Relaxed structures: Ca3NBi

In Ca3NBi, every N atom was replaced by P or As. Each began in the structure of Ca3NBi, and the atoms and the lattice relaxed within its symmetry.

Ca3NBi (Pm-3m), relaxed in PBEsol (GPAW):
{"group": "Pm-3m", "cell": {"a": 4.853}, "sites": [["Bi", "1a", 0, 0, 0], ["Ca", "3c", 0, 0.5, 0.5], ["N", "1b", 0.5, 0.5, 0.5]]}

Ca3NBi (Pm-3m), relaxed in WC (ABINIT):
{"group": "Pm-3m", "cell": {"a": 4.846}, "sites": [["Bi", "1a", 0, 0, 0], ["Ca", "3c", 0, 0.5, 0.5], ["N", "1b", 0.5, 0.5, 0.5]]}

Ca3PBi (Pm-3m), unstable to distortion according to a learned potential, relaxed in PBEsol (GPAW):
{"group": "Pm-3m", "cell": {"a": 5.362}, "sites": [["Bi", "1a", 0, 0, 0], ["Ca", "3c", 0, 0.5, 0.5], ["P", "1b", 0.5, 0.5, 0.5]]}

Ca3PBi (Pm-3m), unstable to distortion according to a learned potential, relaxed in WC (ABINIT):
{"group": "Pm-3m", "cell": {"a": 5.355}, "sites": [["Bi", "1a", 0, 0, 0], ["Ca", "3c", 0, 0.5, 0.5], ["P", "1b", 0.5, 0.5, 0.5]]}

Ca3AsBi (Pm-3m), unstable to distortion according to a learned potential, relaxed in PBEsol (GPAW):
{"group": "Pm-3m", "cell": {"a": 5.461}, "sites": [["As", "1b", 0.5, 0.5, 0.5], ["Bi", "1a", 0, 0, 0], ["Ca", "3c", 0, 0.5, 0.5]]}

Ca3AsBi (Pm-3m), unstable to distortion according to a learned potential, relaxed in WC (ABINIT):
{"group": "Pm-3m", "cell": {"a": 5.453}, "sites": [["As", "1b", 0.5, 0.5, 0.5], ["Bi", "1a", 0, 0, 0], ["Ca", "3c", 0, 0.5, 0.5]]}
